Sr2SnI6 (R-3m)

The starting structure is a calculated one, made by putting other elements into a structure from the Materials Project or the Crystallography Open Database and relaxing it with the learned potential PET-OMat.

The geometry is from HSE06+D3 (VASP, 450 eV cutoff) under symmetry constraints. Values from r2SCAN+D3(BJ) (VASP) and the machine-learned potential PET-OMAD-S+D3(BJ) follow a separate relaxation.

Computing times, on virtual CPUs of a shared AMD EPYC server
Method | k-points | One run
HSE06+D3 (VASP) | 4×4×4 | 24 min on 16 CPUs
r2SCAN+D3(BJ) (VASP) | 6×6×6 | 3.1 min on 6 CPUs
mBJ (VASP) | 6×6×6 | 9.6 min on 2 CPUs
HLE17 (VASP) | 6×6×6 | 42 min on 2 CPUs
DD-RSH-CAM (VASP) | 4×4×4 | 18 min on 16 CPUs
PET-OMAD-S+D3(BJ) | n/a | under 1 s on 1 CPU
One run is the wall time to compute the 9-atom cell from scratch, at fixed geometry with those k-points, plus any analysis of its bands, orbitals and charges, which differs between methods. One run of DD-RSH-CAM (VASP) leaves out the run for its permittivity. Semilocal runs correct the energies, forces and stresses of HSE06+D3 (VASP) for a coarse k-mesh, and a single run's time leaves them out.

Spin-orbit coupling is left out of the properties listed below, though the crystal holds I. The formation energy's elemental references include the I2 molecule. HSE06+D3 (VASP): In tests on layered crystals, this functional mostly had a layer's own lattice within 1%, but put the layers 2 to 3% too far apart. The HSE06+D3 k-mesh is coarse, which can put its gap about 0.05 eV off.

Trigonal, R-3m (No. 166, hexagonal axes), with a = 4.710 Å, c = 64.414 Å
Sr 6c (0, 0, 0.4438)
Sn 3a (0, 0, 0)
I 6c (0, 0, 0.0821), 6c (0, 0, 0.1945), 6c (0, 0, 0.3065)

Property | HSE06+D3 | r2SCAN+D3(BJ) | PET-OMAD-S+D3(BJ)
Band gap (eV) | 2.43 | 2.10 | n/a
Formation energy (eV/atom) | n/a | −1.718 | −1.646
Volume per atom (Å³) | 45.83 | 44.29 | 39.24
Bulk modulus (GPa) | n/a | n/a | 16
Harmonic-mean electron mass (m_e) | n/a | 0.430 | n/a

In HSE06+D3 the gap is indirect; the conduction edge is mainly Sn p. The hybrid DD-RSH-CAM in the program VASP disagrees on the band gap, giving 3.55 eV. HLE17 in the program VASP disagrees on the harmonic-mean electron mass, giving 0.600 m_e.

At 0 K, local-orbital LDA in the program SIESTA finds no imaginary vibration at the zone centre.